Sr2Mg2GaSn (P21/m)

Sr2Mg2GaSn was derived from Sr2Mg2SiGe (P4mm) by rearranging the Si and Ge atoms into a pattern of space group P21/m, then replacing Ge by Sn, then replacing Si by Ga.

How was it computed?
r2SCAN: meta-GGA DFT (our DFT code), gave the structure
HSE06: hybrid DFT (our DFT code), relaxed for itself
PBEsol: plane-wave DFT (our DFT code), relaxed for itself

Computing times, on virtual CPUs of a shared AMD EPYC server
Method | k-points | One run
r2SCAN (our DFT code) | 4×6×4 | 2.3 min on 1 CPU
r2SCAN (VASP) | 4×6×4 | not given
PBEsol (our DFT code) | 4×6×4 | 86 s on 1 CPU
r2SCAN+rVV10 (our DFT code) | 4×6×4 | 98 s on 1 CPU
r2SCAN-L (VASP) | 4×6×4 | not given
HISS (our DFT code) | 4×6×4 | 3.3 min on 6 CPUs
HSE06 (our DFT code) | 4×6×4 | 3.1 min on 6 CPUs
One run is the wall time to compute the 12-atom cell from scratch, at fixed geometry with those k-points, plus any analysis of its bands, orbitals and charges, which differs between methods.

HSE06 tends to make a metal's bands too wide and its moments too large, so a GGA is often nearer to measurement. The density of states is a broadened average over interpolated bands, and can be 20% or more from the value at the Fermi level itself.

What does the calculation predict?
Formation energy (eV/atom): r2SCAN gives −0.518, HSE06 gives −0.477, PBEsol gives −0.468
Volume per atom (Å³): r2SCAN gives 29.08, HSE06 gives 29.36, PBEsol gives 28.30
Density of states within 0.4 eV of E_F (states/eV per atom): r2SCAN gives 0.42, HSE06 gives 0.36, PBEsol gives 0.45

It has no band gap in r2SCAN, and the states at the Fermi level are mainly Ga p and Sn p. It has none in HISS or HSE06 either.

What is known of its stability?
At 0 K, the machine-learned potential PET-OMAD-S finds no imaginary vibration in a supercell of 24 atoms.

Where are the atoms?
The crystal is monoclinic (P21/m). Its primitive cell in POSCAR format:
Sr2Mg2GaSn
1.0
0 -4.7304 7.9215
-4.6875 0 0
0 -4.6837 -7.8941
Mg Ga Sn Sr
4 2 2 4
Direct
0.3249 0.5 0.6664
0.8395 0.5 0.1746
0.0866 0 0.4222
0.572 0 0.9139
0.1889 0.5 0.3102
0.2226 0 0.7784
0.6943 0.5 0.8068
0.7171 0 0.2818
0.0039 0 0.0046
0.4916 0 0.4957
0.9199 0.5 0.5929
0.4076 0.5 0.0839